Relaxed structures: In2Al3P4As

In In2Al3P4As, one In atom in 8 (next to 4 P) was replaced by Mg, Ge or Sn. All runs used one cell of 40 atoms, in which the atoms and the lattice relaxed.

Mg substituting for In (next to 4 P) in In2Al3P4As (R3m), 1 in 8, relaxed in r2SCAN (VASP):
{"group": "R3m", "cell": {"a": 8.0, "c": 49.478}, "sites": [["Al", "3a", 0, 0, 0.0007], ["Al", "3a", 0, 0, 0.2013], ["Al", "3a", 0, 0, 0.397], ["Al", "9b", 0.0012, 0.5006, 0.0005], ["Al", "9b", 0.0026, 0.5013, 0.201], ["Al", "9b", 0.167, 0.3341, 0.7301], ["As", "3a", 0, 0, 0.7466], ["As", "9b", 0.0003, 0.5001, 0.7472], ["In", "3a", 0, 0, 0.7995], ["In", "9b", 0.1668, 0.3336, 0.1336], ["In", "9b", 0.1691, 0.3382, 0.9342], ["Mg", "3a", 0, 0, 0.5987], ["P", "3a", 0, 0, 0.1534], ["P", "3a", 0, 0, 0.3493], ["P", "3a", 0, 0, 0.5481], ["P", "3a", 0, 0, 0.9531], ["P", "9b", 0.0004, 0.5002, 0.5489], ["P", "9b", 0.1668, 0.3336, 0.6823], ["P", "9b", 0.1677, 0.3353, 0.4864], ["P", "9b", 0.1707, 0.3415, 0.2866]]}

Mg substituting for In (next to 4 P) in In2Al3P4As (R3m), 1 in 8, relaxed in PBEsol (VASP):
{"group": "R3m", "cell": {"a": 7.988, "c": 49.382}, "sites": [["Al", "3a", 0, 0, 0.0005], ["Al", "3a", 0, 0, 0.2015], ["Al", "3a", 0, 0, 0.3971], ["Al", "9b", 0.0013, 0.5007, 0.0005], ["Al", "9b", 0.0018, 0.5009, 0.2011], ["Al", "9b", 0.1672, 0.3344, 0.73], ["As", "3a", 0, 0, 0.7466], ["As", "9b", 0.0003, 0.5002, 0.7474], ["In", "3a", 0, 0, 0.7994], ["In", "9b", 0.1668, 0.3336, 0.1338], ["In", "9b", 0.1694, 0.3388, 0.9343], ["Mg", "3a", 0, 0, 0.5983], ["P", "3a", 0, 0, 0.1535], ["P", "3a", 0, 0, 0.3493], ["P", "3a", 0, 0, 0.5477], ["P", "3a", 0, 0, 0.9528], ["P", "9b", 0.0004, 0.5002, 0.5491], ["P", "9b", 0.1668, 0.3337, 0.6821], ["P", "9b", 0.168, 0.3359, 0.4864], ["P", "9b", 0.1711, 0.3423, 0.2865]]}

Ge substituting for In (next to 4 P) in In2Al3P4As (R3m), 1 in 8, spin-polarized, relaxed in r2SCAN (VASP):
{"group": "R3m", "cell": {"a": 8.011, "c": 49.167}, "sites": [["Al", "3a", 0, 0, 0.6034], ["Al", "3a", 0, 0, 0.7993], ["Al", "3a", 0, 0, 0.9989], ["Al", "9b", 0.0021, 0.5011, 0.9995], ["Al", "9b", 0.1669, 0.3337, 0.9362], ["Al", "9b", 0.1674, 0.3349, 0.1322], ["As", "3a", 0, 0, 0.2528], ["As", "9b", 0.0005, 0.5002, 0.2532], ["Ge", "3a", 0, 0, 0.3989], ["In", "3a", 0, 0, 0.1991], ["In", "9b", 0.0006, 0.5003, 0.1997], ["In", "9b", 0.1671, 0.3342, 0.7331], ["P", "3a", 0, 0, 0.0467], ["P", "3a", 0, 0, 0.4498], ["P", "3a", 0, 0, 0.6519], ["P", "3a", 0, 0, 0.8471], ["P", "9b", 0.0001, 0.5001, 0.4515], ["P", "9b", 0.0107, 0.5053, 0.0476], ["P", "9b", 0.1668, 0.3337, 0.9845], ["P", "9b", 0.1673, 0.3346, 0.18]]}

Ge substituting for In (next to 4 P) in In2Al3P4As (R3m), 1 in 8, spin-polarized, relaxed in PBEsol (VASP):
{"group": "R3m", "cell": {"a": 8.003, "c": 48.789}, "sites": [["Al", "3a", 0, 0, 0.1043], ["Al", "3a", 0, 0, 0.2994], ["Al", "3a", 0, 0, 0.4985], ["Al", "9b", 0.0043, 0.5021, 0.4995], ["Al", "9b", 0.1672, 0.3345, 0.6315], ["Al", "9b", 0.1676, 0.3352, 0.4361], ["As", "3a", 0, 0, 0.752], ["As", "9b", 0.0015, 0.5008, 0.7535], ["Ge", "3a", 0, 0, 0.8986], ["In", "3a", 0, 0, 0.698], ["In", "9b", 0.0009, 0.5004, 0.6999], ["In", "9b", 0.1679, 0.3358, 0.2332], ["P", "3a", 0, 0, 0.1534], ["P", "3a", 0, 0, 0.3475], ["P", "3a", 0, 0, 0.5466], ["P", "3a", 0, 0, 0.9481], ["P", "9b", 0.0006, 0.5003, 0.9516], ["P", "9b", 0.0134, 0.5067, 0.5483], ["P", "9b", 0.1671, 0.3341, 0.4847], ["P", "9b", 0.1686, 0.3372, 0.6796]]}

Sn substituting for In (next to 4 P) in In2Al3P4As (R3m), 1 in 8, relaxed in r2SCAN (VASP):
{"group": "R3m", "cell": {"a": 8.038, "c": 49.192}, "sites": [["Al", "3a", 0, 0, 0.0014], ["Al", "3a", 0, 0, 0.2005], ["Al", "3a", 0, 0, 0.397], ["Al", "9b", 0.0004, 0.5002, 0.3971], ["Al", "9b", 0.167, 0.3341, 0.3349], ["Al", "9b", 0.1675, 0.3349, 0.534], ["As", "3a", 0, 0, 0.7469], ["As", "9b", 0.1667, 0.3334, 0.08], ["In", "3a", 0, 0, 0.8005], ["In", "9b", 0.0002, 0.5001, 0.8002], ["In", "9b", 0.0038, 0.5019, 0.5999], ["P", "3a", 0, 0, 0.1528], ["P", "3a", 0, 0, 0.3486], ["P", "3a", 0, 0, 0.5488], ["P", "3a", 0, 0, 0.9534], ["P", "9b", 0, 0.5, 0.3489], ["P", "9b", 0.0011, 0.5006, 0.153], ["P", "9b", 0.0036, 0.5018, 0.9532], ["P", "9b", 0.1668, 0.3336, 0.8816], ["Sn", "3a", 0, 0, 0.6013]]}

Sn substituting for In (next to 4 P) in In2Al3P4As (R3m), 1 in 8, relaxed in PBEsol (VASP):
{"group": "R3m", "cell": {"a": 8.029, "c": 49.032}, "sites": [["Al", "3a", 0, 0, 0.1031], ["Al", "3a", 0, 0, 0.2994], ["Al", "3a", 0, 0, 0.4985], ["Al", "9b", 0.001, 0.5005, 0.4984], ["Al", "9b", 0.0015, 0.5008, 0.2992], ["Al", "9b", 0.167, 0.3339, 0.4362], ["As", "3a", 0, 0, 0.7528], ["As", "9b", 0.0002, 0.5001, 0.7532], ["In", "3a", 0, 0, 0.6992], ["In", "9b", 0.1667, 0.3335, 0.0331], ["In", "9b", 0.1687, 0.3375, 0.2335], ["P", "3a", 0, 0, 0.1516], ["P", "3a", 0, 0, 0.3473], ["P", "3a", 0, 0, 0.5466], ["P", "3a", 0, 0, 0.9511], ["P", "9b", 0.0003, 0.5002, 0.9517], ["P", "9b", 0.1667, 0.3334, 0.4846], ["P", "9b", 0.1674, 0.3348, 0.6803], ["P", "9b", 0.1687, 0.3375, 0.8802], ["Sn", "3a", 0, 0, 0.8987]]}
